Relaxed structures: Zr2MoSi2

In Zr2MoSi2, every Si atom was replaced by C or Ge. Each began in the structure of Zr2MoSi2, and the atoms and the lattice relaxed within its symmetry.

Zr2MoSi2 (P4/mbm), relaxed in SG4 (VASP):
{"group": "P4/mbm", "cell": {"a": 6.673, "c": 3.761}, "sites": [["Mo", "2b", 0, 0, 0.5], ["Si", "4h", 0.1278, 0.3722, 0.5], ["Zr", "4g", 0.1747, 0.6747, 0]]}

Zr2MoC2 (P4/mbm), relaxed in PBEsol (VASP):
{"group": "P4/mbm", "cell": {"a": 6.16, "c": 3.319}, "sites": [["C", "4h", 0.1508, 0.3492, 0.5], ["Mo", "2b", 0, 0, 0.5], ["Zr", "4g", 0.1648, 0.6648, 0]]}

Zr2MoC2 (P4/mbm), relaxed in SG4 (VASP):
{"group": "P4/mbm", "cell": {"a": 6.154, "c": 3.316}, "sites": [["C", "4h", 0.1503, 0.3497, 0.5], ["Mo", "2b", 0, 0, 0.5], ["Zr", "4g", 0.1649, 0.6649, 0]]}

Zr2MoGe2 (P4/mbm), relaxed in SG4 (VASP):
{"group": "P4/mbm", "cell": {"a": 6.78, "c": 3.796}, "sites": [["Ge", "4h", 0.1319, 0.3681, 0.5], ["Mo", "2b", 0, 0, 0.5], ["Zr", "4g", 0.173, 0.673, 0]]}

Zr2MoGe2 (P4/mbm), held on the lattice of Zr2MoSi2, relaxed in r2SCAN (VASP):
{"group": "P4/mbm", "cell": {"a": 6.714, "c": 3.8}, "sites": [["Ge", "4h", 0.1311, 0.3689, 0.5], ["Mo", "2b", 0, 0, 0.5], ["Zr", "4g", 0.1737, 0.6737, 0]]}

Zr2MoGe2 (P4/mbm), held on the lattice of Zr2MoSi2, relaxed in PBEsol (VASP):
{"group": "P4/mbm", "cell": {"a": 6.674, "c": 3.762}, "sites": [["Ge", "4h", 0.1316, 0.3684, 0.5], ["Mo", "2b", 0, 0, 0.5], ["Zr", "4g", 0.1734, 0.6734, 0]]}

Zr2MoGe2 (P4/mbm), held on the lattice of Zr2MoSi2, relaxed in SG4 (VASP):
{"group": "P4/mbm", "cell": {"a": 6.673, "c": 3.761}, "sites": [["Ge", "4h", 0.1315, 0.3685, 0.5], ["Mo", "2b", 0, 0, 0.5], ["Zr", "4g", 0.1733, 0.6733, 0]]}
